Trigonal Al8As3PSb4 from first principles

This crystal was built from Al2AsSb (R-3m; itself made from InSb by substitution) by replacing 25% of the As by P in an ordered pattern.

Method
We optimised the atoms and lattice with plane-wave r2SCAN in VASP, keeping the symmetry. For comparison we relaxed it with the machine-learned potential PET-MAD-S 1.6.

Computing times, on virtual CPUs of a shared Intel Xeon server
Method | k-points | One run
r2SCAN (VASP) | 5×5×5 | 3.2 min on 2 CPUs
SCAN+rVV10 (VASP) | 5×5×5 | 6.9 min on 1 CPU
LAK (VASP) | 5×5×5 | 6.3 min on 1 CPU
HSE06 (VASP) | 6×6×6 | 27 min on 16 CPUs
PET-MAD-S 1.6 | n/a | under 1 s on 1 CPU
One run is the wall time to compute the 16-atom cell from scratch, at fixed geometry with those k-points, plus any analysis of its bands, orbitals and charges, which differs between methods. HSE06 (VASP) takes its exact exchange from every second k-point along each axis.

The formation energy's elemental references include orthorhombic P. The density of states is a broadened average over interpolated bands, and can be 20% or more from the value at the Fermi level itself. The k-mesh alone can make changes of about 3% in the density of states, so its trend here is hardly resolved.

Properties
Property | r2SCAN | PET-MAD-S 1.6
Formation energy (eV/atom) | −0.112 | −0.118
Volume per atom (Å³) | 20.46 | 20.57
Bulk modulus (GPa) | n/a | 75
Density of states within 0.4 eV of E_F (states/eV per atom) | 0.33 | n/a

It has no band gap in r2SCAN. It has none in HSE06 either.

Stability
At 0 K, PET-MAD-S 1.6 finds no imaginary vibration at the zone centre. Its r2SCAN energy of mixing from Al2AsSb and Al2PSb in the R-3m structure is +3 meV/atom.

Structure
The crystal is trigonal (R-3m). Its primitive cell in POSCAR format:
Al8As3PSb4
1.0
3.7797 6.5466 0
3.7797 -6.5466 0
0 -4.3644 -6.6156
Al P As Sb
8 1 3 4
Direct
0.7402 0.2598 0.2206
0.7446 0.7645 0.2156
0.2355 0.2554 0.2156
0.2355 0.7645 0.2156
0.2598 0.7402 0.7794
0.2554 0.2355 0.7844
0.7645 0.7446 0.7844
0.7645 0.2355 0.7844
0 0 0
0 0.5 0
0.5 0 0
0.5 0.5 0
0 0 0.5
0 0.5 0.5
0.5 0 0.5
0.5 0.5 0.5